Relaxed structures: Ca2Rh3Zn

In Ca2Rh3Zn, one Zn atom in 4 was replaced by Li or Ga. All runs used one cell of 24 atoms, in which the atoms and the lattice relaxed.

Ca2Rh3Zn (R-3m), relaxed in HSEsol:
{"group": "R-3m", "cell": {"a": 5.4, "c": 12.231}, "sites": [["Ca", "6c", 0, 0, 0.3743], ["Rh", "9d", 0, 0.5, 0.5], ["Zn", "3a", 0, 0, 0]]}

Ca2Rh3Zn (R-3m), relaxed in HSE06:
{"group": "R-3m", "cell": {"a": 5.459, "c": 12.362}, "sites": [["Ca", "6c", 0, 0, 0.3742], ["Rh", "9d", 0, 0.5, 0.5], ["Zn", "3a", 0, 0, 0]]}

Li substituting for Zn in Ca2Rh3Zn (R-3m), 1 in 4, relaxed in r2SCAN:
{"group": "R-3m", "cell": {"a": 10.821, "c": 12.532}, "sites": [["Ca", "6c", 0, 0, 0.3774], ["Ca", "18h", 0, 0.5, 0.625], ["Li", "3a", 0, 0, 0], ["Rh", "18g", 0, 0.2511, 0.5], ["Rh", "18h", 0.0822, 0.1644, 0.1711], ["Zn", "9e", 0, 0.5, 0]]}

Li substituting for Zn in Ca2Rh3Zn (R-3m), 1 in 4, relaxed in PBEsol:
{"group": "R-3m", "cell": {"a": 10.722, "c": 12.513}, "sites": [["Ca", "6c", 0, 0, 0.3779], ["Ca", "18h", 0.0001, 0.5001, 0.6244], ["Li", "3a", 0, 0, 0], ["Rh", "18g", 0, 0.2511, 0.5], ["Rh", "18h", 0.0823, 0.1645, 0.1709], ["Zn", "9e", 0, 0.5, 0]]}

Li substituting for Zn in Ca2Rh3Zn (R-3m), 1 in 4, relaxed in r2SCAN+SOC:
{"group": "R-3m", "cell": {"a": 10.816, "c": 12.549}, "sites": [["Ca", "6c", 0, 0, 0.3775], ["Ca", "18h", 0.0001, 0.5, 0.6249], ["Li", "3a", 0, 0, 0], ["Rh", "18g", 0, 0.2511, 0.5], ["Rh", "18h", 0.0822, 0.1644, 0.1711], ["Zn", "9e", 0, 0.5, 0]]}

Li substituting for Zn in Ca2Rh3Zn (R-3m), 1 in 4, relaxed in HSEsol:
{"group": "R-3m", "cell": {"a": 10.756, "c": 12.325}, "sites": [["Ca", "6c", 0, 0, 0.3765], ["Ca", "18h", 0.0002, 0.5001, 0.6258], ["Li", "3a", 0, 0, 0], ["Rh", "18g", 0, 0.2512, 0.5], ["Rh", "18h", 0.0824, 0.1647, 0.1703], ["Zn", "9e", 0, 0.5, 0]]}

Li substituting for Zn in Ca2Rh3Zn (R-3m), 1 in 4, relaxed in HSE06:
{"group": "R-3m", "cell": {"a": 10.874, "c": 12.451}, "sites": [["Ca", "6c", 0, 0, 0.3762], ["Ca", "18h", 0.0003, 0.5001, 0.6259], ["Li", "3a", 0, 0, 0], ["Rh", "18g", 0, 0.2511, 0.5], ["Rh", "18h", 0.0824, 0.1647, 0.1702], ["Zn", "9e", 0, 0.5, 0]]}

Ga substituting for Zn in Ca2Rh3Zn (R-3m), 1 in 4, relaxed in r2SCAN:
{"group": "R-3m", "cell": {"a": 10.907, "c": 12.333}, "sites": [["Ca", "6c", 0, 0, 0.3729], ["Ca", "18h", 0.0016, 0.5008, 0.375], ["Ga", "3a", 0, 0, 0], ["Rh", "18g", 0, 0.2499, 0.5], ["Rh", "18h", 0.0844, 0.1689, 0.1627], ["Zn", "9e", 0, 0.5, 0]]}

Ga substituting for Zn in Ca2Rh3Zn (R-3m), 1 in 4, relaxed in PBEsol:
{"group": "R-3m", "cell": {"a": 10.807, "c": 12.313}, "sites": [["Ca", "6c", 0, 0, 0.3735], ["Ca", "18h", 0.0018, 0.5009, 0.3755], ["Ga", "3a", 0, 0, 0], ["Rh", "18g", 0, 0.2498, 0.5], ["Rh", "18h", 0.0844, 0.1688, 0.1629], ["Zn", "9e", 0, 0.5, 0]]}

Ga substituting for Zn in Ca2Rh3Zn (R-3m), 1 in 4, relaxed in r2SCAN+SOC:
{"group": "R-3m", "cell": {"a": 10.904, "c": 12.337}, "sites": [["Ca", "6c", 0, 0, 0.3728], ["Ca", "18h", 0.0016, 0.5008, 0.3749], ["Ga", "3a", 0, 0, 0], ["Rh", "18g", 0, 0.2499, 0.5], ["Rh", "18h", 0.0845, 0.1689, 0.1627], ["Zn", "9e", 0, 0.5, 0]]}

Ga substituting for Zn in Ca2Rh3Zn (R-3m), 1 in 4, relaxed in HSEsol:
{"group": "R-3m", "cell": {"a": 10.842, "c": 12.142}, "sites": [["Ca", "6c", 0, 0, 0.3724], ["Ca", "18h", 0.0015, 0.5007, 0.3746], ["Ga", "3a", 0, 0, 0], ["Rh", "18g", 0, 0.25, 0.5], ["Rh", "18h", 0.0843, 0.1686, 0.1623], ["Zn", "9e", 0, 0.5, 0]]}

Ga substituting for Zn in Ca2Rh3Zn (R-3m), 1 in 4, relaxed in HSE06:
{"group": "R-3m", "cell": {"a": 10.962, "c": 12.267}, "sites": [["Ca", "6c", 0, 0, 0.3722], ["Ca", "18h", 0.0013, 0.5007, 0.3744], ["Ga", "3a", 0, 0, 0], ["Rh", "18g", 0, 0.25, 0.5], ["Rh", "18h", 0.0842, 0.1685, 0.162], ["Zn", "9e", 0, 0.5, 0]]}
